Relaxed structures: Li3GaAl2O6

One point defect at a time was put into Li3GaAl2O6: Li vacancy (site 1 of 2); O vacancy (next to 1 Al, 2 Ga and 3 Li); Li-on-Al antisite. The perfect cell has 36 atoms. Its lattice was held, and the atoms relaxed.

Li3GaAl2O6 (C2/m), relaxed in PBEsol (VASP):
{"group": "C2/m", "cell": {"a": 9.656, "b": 2.839, "c": 8.122, "beta": 116.18}, "sites": [["Al", "4i", 0.1677, 0, 0.8363], ["Ga", "2d", 0, 0.5, 0.5], ["Li", "2b", 0, 0.5, 0], ["Li", "4i", 0.1648, 0, 0.3281], ["O", "4i", 0.0167, 0.5, 0.7542], ["O", "4i", 0.1591, 0, 0.5947], ["O", "4i", 0.1825, 0, 0.079]]}

A neutral Li vacancy (site 1 of 2) in Li3GaAl2O6 (C2/m), 36-atom cell, spin-polarized, relaxed in PBEsol (VASP):
35
Lattice="4.828 -4.2583 0.0018 4.828 4.2583 0.0018 -3.5858 0 7.2876" pbc="T T T"
O 6.316 -1.425 0.574
O 1.486 0 0.569
O 6.316 1.425 0.574
Al 2.626 -1.424 1.196
Al 7.455 0 1.198
Al 2.626 1.424 1.196
O 3.781 -2.833 1.8
O 3.781 0 1.796
O 3.781 2.833 1.8
Li 5.224 -1.407 2.446
Li 0.393 0 2.411
Li 5.224 1.407 2.446
O 6.673 0 2.908
O 1.825 -1.411 2.951
O 1.825 1.411 2.951
Ga 2.972 -2.856 3.661
Ga 3.064 0 3.655
Ga 2.972 2.856 3.661
O 4.203 -1.457 4.312
O -0.613 0 4.335
O 4.203 1.457 4.312
Li 0.832 -1.477 4.897
Li 0.832 1.477 4.897
O 2.327 -2.802 5.518
O 2.309 0 5.495
O 2.327 2.802 5.518
Al 3.49 -1.403 6.088
Al -1.399 0 6.083
Al 3.49 1.403 6.088
O -0.22 -1.418 6.716
O -0.22 1.418 6.716
O 4.584 0 6.75
Li 1.243 -2.872 7.236
Li 1.243 2.872 7.236
Li 1.258 0 7.283

A neutral O vacancy (next to 1 Al, 2 Ga and 3 Li) in Li3GaAl2O6 (C2/m), 36-atom cell, relaxed in PBEsol (VASP):
35
Lattice="4.828 -4.2583 0.0018 4.828 4.2583 0.0018 -3.5858 0 7.2876" pbc="T T T"
Li 4.805 -2.855 0.015
Li 4.805 0.017 0.015
O 6.287 -1.419 0.623
O 1.471 0.012 0.562
O 6.299 1.407 0.564
Al 2.586 -1.419 1.184
Al 7.447 0.014 1.229
Al 2.619 1.406 1.227
O 3.789 -2.83 1.76
O 3.789 -0.009 1.76
O 3.772 2.839 1.79
Li 5.258 -1.419 2.283
Li 0.43 -0.009 2.408
Li 5.258 1.428 2.409
O 1.756 -1.419 2.896
O 6.69 0.033 2.986
O 1.862 1.386 2.985
Ga 3.017 2.839 3.643
Ga 3.145 -2.701 3.671
Ga 3.145 -0.137 3.671
O -0.594 0.017 4.343
O 4.234 1.403 4.345
Li 0.819 -1.419 4.857
Li 5.737 0.118 4.897
Li 0.909 1.301 4.895
O 2.264 -2.824 5.527
O 2.264 -0.015 5.527
O 2.268 2.839 5.488
Al -1.385 0.004 6.089
Al 3.443 1.415 6.091
Al 3.365 -1.419 6.174
O -0.255 -1.419 6.702
O 4.57 -0.027 6.691
O -0.258 1.447 6.689
Li 1.212 2.839 7.269

A neutral Li-on-Al antisite in Li3GaAl2O6 (C2/m), 36-atom cell, spin-polarized, relaxed in PBEsol (VASP):
36
Lattice="4.828 -4.2583 0.0018 4.828 4.2583 0.0018 -3.5858 0 7.2876" pbc="T T T"
Li 4.875 -2.839 0.026
Li 4.77 0.054 0.018
Li 4.77 2.785 0.018
O 6.268 -1.329 0.54
O 1.44 -0.09 0.539
O 6.308 1.419 0.575
Al 2.632 -1.407 1.195
Al 7.46 -0.012 1.197
Li 2.632 1.419 1.235
O 3.785 -2.839 1.798
O 3.84 -0.104 1.831
O 3.84 2.942 1.831
Li 5.285 -1.464 2.362
Li 0.457 0.045 2.36
Li 5.198 1.419 2.354
O 1.83 -1.425 2.957
O 6.658 0.006 2.959
O 1.796 1.419 3.092
Ga 3.029 -2.839 3.65
Ga 3.038 0.014 3.61
Ga 3.038 2.825 3.61
O 4.215 -1.415 4.347
O -0.613 -0.004 4.345
O 4.24 1.419 4.34
Li 0.831 -1.417 4.899
Li 5.659 -0.002 4.901
Li 0.847 1.419 4.86
O 2.269 -2.839 5.501
O 2.292 0.002 5.503
O 2.292 2.837 5.503
Al 3.443 -1.428 6.113
Al -1.385 0.008 6.111
Al 3.457 1.419 6.097
O -0.227 1.419 6.615
O -0.228 -1.423 6.709
O 4.6 0.003 6.71
